Crystal record: Mo4Al2CO (P-3m1)

Mo4Al2CO was built from Ti4Al2CN (P-3m1; itself made from Ti2AlN by substitution) by replacing N by O, then replacing Ti by Mo.

PBEsol: plane-wave DFT (Quantum ESPRESSO), gave the structure
MACE-MPA-0: machine-learned potential, relaxed for itself
SCAN: meta-GGA DFT (VASP), at the PBEsol geometry
PBE: plane-wave DFT (VASP), relaxed for itself

Computing times, on virtual CPUs of a shared server
Method | k-points | One run
PBEsol (Quantum ESPRESSO) | 15×15×3 | 2.7 min on 8 CPUs
PBE (VASP) | 15×15×3 | not given
SCAN (VASP) | 15×15×3 | not given
MACE-MPA-0 | n/a | under 1 s on 1 CPU
One run is the wall time to compute the 8-atom cell from scratch, at fixed geometry with those k-points, plus any analysis of its bands, orbitals and charges, which differs between methods.

The density of states is a broadened average over interpolated bands, and can be 20% or more from the value at the Fermi level itself. The formation energy's elemental references include diamond-cubic C.

data_Mo4Al2CO
_symmetry_space_group_name_H-M 'P-3m1'
_symmetry_Int_Tables_number 164
_cell_length_a 2.862
_cell_length_b 2.862
_cell_length_c 14.429
_cell_angle_alpha 90
_cell_angle_beta 90
_cell_angle_gamma 120
loop_
_atom_site_label
_atom_site_fract_x
_atom_site_fract_y
_atom_site_fract_z
C1 0 0 0
O1 0 0 0.5
Al1 0.6667 0.3333 0.2423
Mo1 0.3333 0.6667 0.0896
Mo2 0.3333 0.6667 0.3955

Property | Method and value
Formation energy (eV/atom) | PBEsol gives −0.314
Volume per atom (Å³) | PBEsol gives 12.79, MACE-MPA-0 gives 14.22, PBE gives 13.17
Density of states at E_F (states/eV per atom) | PBEsol gives 0.76, SCAN gives 0.68, PBE gives 0.80

It has no band gap in PBEsol, and the states at the Fermi level are mainly Mo d.

At 0 K, MACE-MPA-0 finds it unstable, with imaginary vibration at the zone centre (down to 299i cm⁻¹).